Relaxed structures: GdCd

Films of GdCd with (110) faces were cut to different thicknesses. Each has the bulk's composition, and bare surfaces. The in-plane lattice was held at the bulk's, and all atoms relaxed.

The (110) surface of GdCd (Pm-3m), 5.3 Å film, spin-polarized, relaxed in PBEsol:
4
Lattice="3.712 0 0 0 5.2496 0 0 0 15.6256" pbc="T T F"
Gd 0 2.625 6.423
Cd 1.856 0 6.674
Cd 1.856 2.625 8.952
Gd 0 0 9.203

The (110) surface of GdCd (Pm-3m), 21.0 Å film, spin-polarized, relaxed in PBEsol:
16
Lattice="3.712 0 0 0 5.2496 0 0 0 31.3795" pbc="T T F"
Gd 0 2.625 6.49
Cd 1.856 0 6.594
Cd 1.856 2.625 9.075
Gd 0 0 9.169
Gd 0 2.625 11.729
Cd 1.856 0 11.786
Gd 0 0 14.393
Cd 1.856 2.625 14.354
Cd 1.856 0 17.026
Gd 0 2.625 16.986
Cd 1.856 2.625 19.593
Gd 0 0 19.65
Gd 0 2.625 22.21
Cd 1.856 0 22.304
Cd 1.856 2.625 24.786
Gd 0 0 24.89
